Computed properties of TaAu2 (P6/mmm)

TaAu2 was derived from NbAu2 (P6/mmm) by replacing Nb by Ta.

r2SCAN: meta-GGA DFT (our DFT code), gave the structure
G0W0@PBE: many-body GW (VASP), at the r2SCAN geometry
PBEsol: plane-wave DFT (VASP), relaxed for itself
PBEsol+SOC: plane-wave DFT (our DFT code), relaxed for itself

Computing times, on virtual CPUs of a shared AMD EPYC server
Method | k-points | One run
r2SCAN (our DFT code) | 9×9×13 | 31 s on 1 CPU
r2SCAN (GPAW) | 9×9×13 | not given
PBEsol (VASP) | 9×9×13 | not given
PBEsol+SOC (our DFT code) | 9×9×13 | 28 s on 1 CPU
rMS-RPBEl (VASP) | 9×9×13 | not given
SCAN (GPAW) | 9×9×13 | not given
sX-LDA (VASP) | 8×8×12 | not given
HSE06 (our DFT code) | 7×7×11 | 33 s on 2 CPUs
G0W0@PBE (VASP) | 8×8×10 | not given
RPA@r2SCAN (VASP) | n/a | not given
One run is the wall time to compute the 3-atom cell from scratch, at fixed geometry with those k-points, plus any analysis of its bands, orbitals and charges, which differs between methods. sX-LDA (VASP) takes its exact exchange from every second k-point along each axis. G0W0@PBE (VASP) takes its exchange and screening from every second k-point along each axis. The RPA's time for a cell covers about twenty starts of its program, on the primitive cell and several k-meshes, which count as one run.

The density of states is a broadened average over interpolated bands, and can be 20% or more from the value at the Fermi level itself.

The crystal is hexagonal (P6/mmm). Its primitive cell in POSCAR format:
TaAu2
1.0
4.6438 0 0
-2.3219 4.0216 0
0 0 2.7528
Ta Au
1 2
Direct
0 0 0
0.3333 0.6667 0.5
0.6667 0.3333 0.5

Formation energy (eV/atom): r2SCAN gives −0.052, PBEsol gives −0.106, PBEsol+SOC gives −0.143
Volume per atom (Å³): r2SCAN gives 17.14, PBEsol gives 16.79, PBEsol+SOC gives 16.71
Bulk modulus (GPa): PBEsol gives 218, PBEsol+SOC gives 222
Density of states at E_F (states/eV per atom): r2SCAN gives 0.29, G0W0@PBE gives 0.28, PBEsol gives 0.32, PBEsol+SOC gives 0.32
Shear modulus (GPa): PBEsol gives 72, PBEsol+SOC gives 73
Debye temperature from elasticity (K): PBEsol gives 254, PBEsol+SOC gives 257
Highest phonon at Γ (cm⁻¹): r2SCAN gives 175, PBEsol gives 180, PBEsol+SOC gives 182

It has no band gap in r2SCAN, and the states at the Fermi level are mainly Ta d. It has none in sX-LDA or HSE06 either.

At 0 K, r2SCAN finds no imaginary vibration at the zone centre, though local-orbital PBEsol in the program SIESTA finds a vibration that is very soft or unstable. The RPA's numerical error is about 5 meV per atom in a crystal with a clear gap and 15 in one without, or at times three times that, so it doesn't resolve smaller differences. In RPA@r2SCAN (VASP), at the r2SCAN geometry, this crystal's formation energy from the elements is −0.042 eV/atom.